Computed properties of Au2Ga2Se3Te (P3m1)

Au2Ga2Se3Te was modelled from In2Ga2Se3Te (P3m1; itself made from GaSe by substitution) by replacing In by Au.

PBE+D3(BJ): plane-wave DFT (VASP), gave the structure

Computing times, on virtual CPUs of a shared server
Method | k-points | One run
PBE+D3(BJ) (VASP) | 11×11×2 | 3 min on 1 CPU
One run is the wall time to compute the 8-atom cell from scratch, at fixed geometry with those k-points, plus any analysis of its bands, orbitals and charges, which differs between methods.

A machine-learned potential finds that this structure, once disturbed, distorts and gains at least 117 meV per atom. The density of states is a broadened average over interpolated bands, and can be 20% or more from the value at the Fermi level itself.

Property | PBE+D3(BJ)
Formation energy (eV/atom) | −0.060
Volume per atom (Å³) | 24.48
Density of states at E_F (states/eV per atom) | 0.65

It has no band gap in PBE+D3(BJ), and the states at the Fermi level are mainly Se p, Au d and Te p.

The crystal is trigonal, P3m1 (No. 156), with a = 3.809 Å, c = 15.588 Å. Its sites are Ga 1b (1/3, 2/3, 0.9254), 1a (0, 0, 0.4100); Se 1a (0, 0, 0.1604), 1a (0, 0, 0.8476), 1c (2/3, 1/3, 0.3331); Au 1b (1/3, 2/3, 0.0838), 1a (0, 0, 0.5679); Te 1c (2/3, 1/3, 0.6719).